Computed properties of Ag2CrSe2F (Pmmn)

The starting structure is a calculated one, made by putting other elements into a structure from the Materials Project or the Crystallography Open Database and relaxing it with the learned potential PET-OMat.

The geometry is from r2SCAN (VASP, 520 eV cutoff) under symmetry constraints. Single-point runs followed with AM05 (VASP). Values from PBEsol (GPAW) follow a separate relaxation.

Computing times, on virtual CPUs of a shared Intel Xeon server
Method | k-points | One run
r2SCAN (VASP) | 10×7×3 | not given
r2SCAN (GPAW) | 10×7×3 | 11 min on 8 CPUs
PBEsol (GPAW) | 10×7×3 | 5.1 min on 8 CPUs
AM05 (VASP) | 10×7×3 | not given
mBEEF (VASP) | 10×7×3 | not given
HSE06 (VASP) | 5×4×2 | not given
One run is the wall time to compute the 12-atom cell from scratch, at fixed geometry with those k-points, plus any analysis of its bands, orbitals and charges, which differs between methods.

A machine-learned potential finds that this structure, once disturbed, distorts and gains at least 5 meV per atom. r2SCAN tends to overstate a metal's moments. The density of states is a broadened average over interpolated bands, and can be 20% or more from the value at the Fermi level itself. The spins were started parallel.

The crystal is orthorhombic, Pmmn (No. 59, origin choice 1), with a = 3.691 Å, b = 4.970 Å, c = 11.998 Å. Its sites are F 2b (0, 1/2, 0.0425); Cr 2a (0, 0, 0.4090); Se 2b (0, 1/2, 0.4455), 2b (1/2, 0, 0.2604); Ag 2a (0, 0, 0.0877), 2a (0, 0, 0.8107).

Property | r2SCAN | PBEsol | AM05
Formation energy (eV/atom) | −0.767 | −0.487 | n/a
Spin moment per atom (μB) | 0.50 | 0.50 | 0.50
Volume per atom (Å³) | 18.34 | 17.65 | n/a
Density of states within 0.4 eV of E_F (states/eV per atom) | 0.09 | 0.14 | 0.20

It has no band gap in r2SCAN, and the states at the Fermi level are mainly Cr d and Se p.